Relaxed structures: In4BP5

Biaxial strain was applied to In4BP5 in the (001) plane. Positive strain is tensile. Indices refer to the conventional cell of the ordered crystal (Cm). The atoms and the rest of the lattice relaxed, so that the only stress is the imposed one.

In4BP5 (Cm), unstable to distortion according to a learned potential, relaxed in PBE (VASP):
{"group": "Cm", "cell": {"a": 13.218, "b": 3.99, "c": 9.854, "beta": 118.32}, "sites": [["B", "2a", 0.0961, 0.5, 0.3894], ["In", "2a", 0.0048, 0, 0.0242], ["In", "2a", 0.1906, 0, 0.7732], ["In", "2a", 0.3118, 0.5, 0.2126], ["In", "2a", 0.3917, 0, 0.5908], ["P", "2a", 0.1099, 0.5, 0.1977], ["P", "2a", 0.173, 0, 0.5007], ["P", "2a", 0.2918, 0.5, 0.9424], ["P", "2a", 0.4366, 0, 0.3605], ["P", "2a", 0.4937, 0.5, 0.7585]]}

In4BP5 (Cm), -2% biaxial strain in the (001) plane, relaxed in r2SCAN (VASP):
{"group": "Cm", "cell": {"a": 12.86, "b": 3.881, "c": 9.822, "beta": 117.07}, "sites": [["B", "2a", 0.0971, 0.5, 0.3906], ["In", "2a", 0.0053, 0, 0.0233], ["In", "2a", 0.1916, 0, 0.7722], ["In", "2a", 0.311, 0.5, 0.2106], ["In", "2a", 0.3927, 0, 0.5904], ["P", "2a", 0.1094, 0.5, 0.1974], ["P", "2a", 0.1737, 0, 0.5019], ["P", "2a", 0.2911, 0.5, 0.9434], ["P", "2a", 0.4351, 0, 0.3606], ["P", "2a", 0.4931, 0.5, 0.7597]]}

In4BP5 (Cm), -2% biaxial strain in the (001) plane, relaxed in PBE (VASP):
{"group": "Cm", "cell": {"a": 12.953, "b": 3.911, "c": 9.892, "beta": 117.08}, "sites": [["B", "2a", 0.0972, 0.5, 0.3905], ["In", "2a", 0.0052, 0, 0.024], ["In", "2a", 0.1913, 0, 0.7714], ["In", "2a", 0.3115, 0.5, 0.211], ["In", "2a", 0.3925, 0, 0.5905], ["P", "2a", 0.1097, 0.5, 0.1985], ["P", "2a", 0.1728, 0, 0.5003], ["P", "2a", 0.2909, 0.5, 0.943], ["P", "2a", 0.436, 0, 0.361], ["P", "2a", 0.493, 0.5, 0.7599]]}

In4BP5 (Cm), -1% biaxial strain in the (001) plane, relaxed in r2SCAN (VASP):
{"group": "Cm", "cell": {"a": 12.991, "b": 3.92, "c": 9.801, "beta": 117.7}, "sites": [["B", "2a", 0.4034, 0, 0.6099], ["In", "2a", 0.1077, 0.5, 0.4095], ["In", "2a", 0.189, 0, 0.7886], ["In", "2a", 0.3088, 0.5, 0.2269], ["In", "2a", 0.495, 0.5, 0.9766], ["P", "2a", 0.0065, 0, 0.241], ["P", "2a", 0.0647, 0.5, 0.6397], ["P", "2a", 0.2084, 0, 0.0569], ["P", "2a", 0.3262, 0.5, 0.4978], ["P", "2a", 0.3905, 0, 0.8031]]}

In4BP5 (Cm), -1% biaxial strain in the (001) plane, relaxed in PBE (VASP):
{"group": "Cm", "cell": {"a": 13.086, "b": 3.951, "c": 9.872, "beta": 117.7}, "sites": [["B", "2a", 0.0967, 0.5, 0.39], ["In", "2a", 0.005, 0, 0.0241], ["In", "2a", 0.1909, 0, 0.7723], ["In", "2a", 0.3116, 0.5, 0.2118], ["In", "2a", 0.3921, 0, 0.5906], ["P", "2a", 0.1098, 0.5, 0.1981], ["P", "2a", 0.1729, 0, 0.5005], ["P", "2a", 0.2914, 0.5, 0.9427], ["P", "2a", 0.4363, 0, 0.3607], ["P", "2a", 0.4934, 0.5, 0.7592]]}

In4BP5 (Cm), +1% biaxial strain in the (001) plane, relaxed in r2SCAN (VASP):
{"group": "Cm", "cell": {"a": 13.254, "b": 3.999, "c": 9.768, "beta": 118.96}, "sites": [["B", "2a", 0.4043, 0, 0.611], ["In", "2a", 0.1082, 0.5, 0.409], ["In", "2a", 0.1885, 0, 0.7871], ["In", "2a", 0.3095, 0.5, 0.2253], ["In", "2a", 0.4955, 0.5, 0.9764], ["P", "2a", 0.0059, 0, 0.2422], ["P", "2a", 0.0641, 0.5, 0.6401], ["P", "2a", 0.2077, 0, 0.0576], ["P", "2a", 0.3259, 0.5, 0.4973], ["P", "2a", 0.3904, 0, 0.8039]]}

In4BP5 (Cm), +1% biaxial strain in the (001) plane, relaxed in PBE (VASP):
{"group": "Cm", "cell": {"a": 13.35, "b": 4.03, "c": 9.839, "beta": 118.95}, "sites": [["B", "2a", 0.0956, 0.5, 0.3889], ["In", "2a", 0.0046, 0, 0.0244], ["In", "2a", 0.1903, 0, 0.7739], ["In", "2a", 0.3121, 0.5, 0.2133], ["In", "2a", 0.3914, 0, 0.591], ["P", "2a", 0.1099, 0.5, 0.1974], ["P", "2a", 0.173, 0, 0.5009], ["P", "2a", 0.2921, 0.5, 0.942], ["P", "2a", 0.4369, 0, 0.3604], ["P", "2a", 0.494, 0.5, 0.7579]]}

In4BP5 (Cm), +2% biaxial strain in the (001) plane, relaxed in r2SCAN (VASP):
{"group": "Cm", "cell": {"a": 13.385, "b": 4.039, "c": 9.755, "beta": 119.6}, "sites": [["B", "2a", 0.0952, 0.5, 0.3884], ["In", "2a", 0.0042, 0, 0.0237], ["In", "2a", 0.1902, 0, 0.7754], ["In", "2a", 0.3118, 0.5, 0.2136], ["In", "2a", 0.3915, 0, 0.5912], ["P", "2a", 0.1095, 0.5, 0.1957], ["P", "2a", 0.1742, 0, 0.5029], ["P", "2a", 0.2926, 0.5, 0.942], ["P", "2a", 0.4362, 0, 0.3598], ["P", "2a", 0.4944, 0.5, 0.7572]]}

In4BP5 (Cm), +2% biaxial strain in the (001) plane, relaxed in PBE (VASP):
{"group": "Cm", "cell": {"a": 13.482, "b": 4.07, "c": 9.826, "beta": 119.59}, "sites": [["B", "2a", 0.0951, 0.5, 0.3884], ["In", "2a", 0.0043, 0, 0.0245], ["In", "2a", 0.1899, 0, 0.7746], ["In", "2a", 0.3125, 0.5, 0.214], ["In", "2a", 0.3912, 0, 0.5912], ["P", "2a", 0.1099, 0.5, 0.197], ["P", "2a", 0.1731, 0, 0.501], ["P", "2a", 0.2924, 0.5, 0.9416], ["P", "2a", 0.4373, 0, 0.3603], ["P", "2a", 0.4943, 0.5, 0.7573]]}

In4BP5 (Cm), +2% biaxial strain in the (001) plane, other dimensions held, relaxed in r2SCAN (VASP):
{"group": "Cm", "cell": {"a": 13.385, "b": 4.039, "c": 9.828, "beta": 118.8}, "sites": [["B", "2a", 0.4052, 0, 0.6122], ["In", "2a", 0.108, 0.5, 0.4084], ["In", "2a", 0.1881, 0, 0.7868], ["In", "2a", 0.3093, 0.5, 0.2243], ["In", "2a", 0.4958, 0.5, 0.9765], ["P", "2a", 0.0057, 0, 0.2427], ["P", "2a", 0.0641, 0.5, 0.6403], ["P", "2a", 0.2074, 0, 0.0576], ["P", "2a", 0.3256, 0.5, 0.4968], ["P", "2a", 0.3908, 0, 0.8045]]}

In4BP5 (Cm), +2% biaxial strain in the (001) plane, other dimensions held, relaxed in PBE (VASP):
{"group": "Cm", "cell": {"a": 13.482, "b": 4.07, "c": 9.898, "beta": 118.8}, "sites": [["B", "2a", 0.0948, 0.5, 0.3877], ["In", "2a", 0.0043, 0, 0.0243], ["In", "2a", 0.1903, 0, 0.7749], ["In", "2a", 0.3126, 0.5, 0.2135], ["In", "2a", 0.3917, 0, 0.5916], ["P", "2a", 0.1096, 0.5, 0.1969], ["P", "2a", 0.1733, 0, 0.5014], ["P", "2a", 0.2924, 0.5, 0.942], ["P", "2a", 0.4369, 0, 0.3601], ["P", "2a", 0.4941, 0.5, 0.7575]]}
